Relaxed structures: K2InGaTe4

The In and Ga atoms of K2InGaTe4 were arranged in different patterns on the sites that they share. All patterns used one cell of 24 atoms with 6 of these sites, and the atoms and the lattice relaxed.

K2InGaTe4 (I-4), I-4 order with 100% unlike pairs, relaxed in HSE06 (VASP):
{"group": "I-4", "cell": {"a": 7.954, "c": 9.922}, "sites": [["Ga", "2b", 0, 0, 0.5], ["In", "2d", 0, 0.5, 0.75], ["K", "2a", 0, 0, 0], ["K", "2c", 0, 0.5, 0.25], ["Te", "8g", 0.1713, 0.238, 0.6218]]}

K2InGaTe4 (I-4), I-4 order with 100% unlike pairs, relaxed in PBEsol (GPAW):
{"group": "I-4", "cell": {"a": 7.967, "c": 9.338}, "sites": [["Ga", "2b", 0, 0, 0.5], ["In", "2c", 0, 0.5, 0.25], ["K", "2a", 0, 0, 0], ["K", "2d", 0, 0.5, 0.75], ["Te", "8g", 0.175, 0.2381, 0.3778]]}

K2InGaTe4 (I-4), I-4 order with 100% unlike pairs, relaxed in r2SCAN (VASP):
{"group": "I-4", "cell": {"a": 8.008, "c": 9.623}, "sites": [["Ga", "2b", 0, 0, 0.5], ["In", "2c", 0, 0.5, 0.25], ["K", "2a", 0, 0, 0], ["K", "2d", 0, 0.5, 0.75], ["Te", "8g", 0.1725, 0.2371, 0.3774]]}

K2InGaTe4 (C2), relaxed in PBEsol (GPAW):
{"group": "C2", "cell": {"a": 10.187, "b": 29.99, "c": 7.732, "beta": 130.96}, "sites": [["Ga", "2a", 0, 0.251, 0], ["Ga", "2b", 0, 0.1729, 0.5], ["Ga", "2b", 0, 0.5053, 0.5], ["In", "2a", 0, 0.5874, 0], ["In", "2a", 0, 0.9234, 0], ["In", "2b", 0, 0.8338, 0.5], ["K", "2a", 0, 0.066, 0], ["K", "2a", 0, 0.3953, 0], ["K", "2a", 0, 0.7288, 0], ["K", "2b", 0, 0.3127, 0.5], ["K", "2b", 0, 0.6467, 0.5], ["K", "2b", 0, 0.9792, 0.5], ["Te", "4c", 0.1765, 0.2159, 0.4124], ["Te", "4c", 0.1852, 0.5491, 0.4319], ["Te", "4c", 0.1905, 0.8828, 0.4257], ["Te", "4c", 0.224, 0.4698, 0.9113], ["Te", "4c", 0.2261, 0.1359, 0.9072], ["Te", "4c", 0.2465, 0.7952, 0.9297]]}

K2InGaTe4 (C2), relaxed in r2SCAN (VASP):
{"group": "C2", "cell": {"a": 10.342, "b": 30.5, "c": 7.804, "beta": 131.26}, "sites": [["Ga", "2a", 0, 0.251, 0], ["Ga", "2b", 0, 0.173, 0.5], ["Ga", "2b", 0, 0.5052, 0.5], ["In", "2a", 0, 0.5872, 0], ["In", "2a", 0, 0.9232, 0], ["In", "2b", 0, 0.8335, 0.5], ["K", "2a", 0, 0.0671, 0], ["K", "2a", 0, 0.396, 0], ["K", "2a", 0, 0.7294, 0], ["K", "2b", 0, 0.3134, 0.5], ["K", "2b", 0, 0.6476, 0.5], ["K", "2b", 0, 0.9803, 0.5], ["Te", "4c", 0.1729, 0.2156, 0.4107], ["Te", "4c", 0.1815, 0.5489, 0.4313], ["Te", "4c", 0.187, 0.8824, 0.4241], ["Te", "4c", 0.2252, 0.4693, 0.909], ["Te", "4c", 0.2274, 0.1355, 0.9044], ["Te", "4c", 0.2486, 0.7947, 0.9285]]}

K2InGaTe4 (I-4), I-4 order with 33% unlike pairs, unstable to distortion according to a learned potential, relaxed in HSE06 (VASP):
{"group": "I-4", "cell": {"a": 7.916, "c": 30.251}, "sites": [["Ga", "2c", 0, 0.5, 0.25], ["Ga", "4e", 0, 0, 0.3294], ["In", "2a", 0, 0, 0], ["In", "4f", 0, 0.5, 0.5862], ["K", "2b", 0, 0, 0.5], ["K", "2d", 0, 0.5, 0.75], ["K", "4e", 0, 0, 0.1778], ["K", "4f", 0, 0.5, 0.1004], ["Te", "8g", 0.1603, 0.2476, 0.2886], ["Te", "8g", 0.1685, 0.2485, 0.6339], ["Te", "8g", 0.1851, 0.2423, 0.9537]]}

K2InGaTe4 (I-4), I-4 order with 33% unlike pairs, unstable to distortion according to a learned potential, relaxed in PBEsol (GPAW):
{"group": "I-4", "cell": {"a": 7.922, "c": 28.61}, "sites": [["Ga", "2d", 0, 0.5, 0.75], ["Ga", "4e", 0, 0, 0.17], ["In", "2b", 0, 0, 0.5], ["In", "4f", 0, 0.5, 0.0853], ["K", "2a", 0, 0, 0], ["K", "2c", 0, 0.5, 0.25], ["K", "4e", 0, 0, 0.3241], ["K", "4f", 0, 0.5, 0.5998], ["Te", "8g", 0.1641, 0.2478, 0.7889], ["Te", "8g", 0.1723, 0.2478, 0.133], ["Te", "8g", 0.1893, 0.242, 0.4537]]}

K2InGaTe4 (I-4), I-4 order with 33% unlike pairs, unstable to distortion according to a learned potential, relaxed in r2SCAN (VASP):
{"group": "I-4", "cell": {"a": 7.967, "c": 29.387}, "sites": [["Ga", "2d", 0, 0.5, 0.75], ["Ga", "4e", 0, 0, 0.1704], ["In", "2b", 0, 0, 0.5], ["In", "4f", 0, 0.5, 0.0856], ["K", "2a", 0, 0, 0], ["K", "2c", 0, 0.5, 0.25], ["K", "4e", 0, 0, 0.3246], ["K", "4f", 0, 0.5, 0.6005], ["Te", "8g", 0.1616, 0.248, 0.7888], ["Te", "8g", 0.1695, 0.247, 0.1331], ["Te", "8g", 0.1874, 0.2414, 0.4536]]}
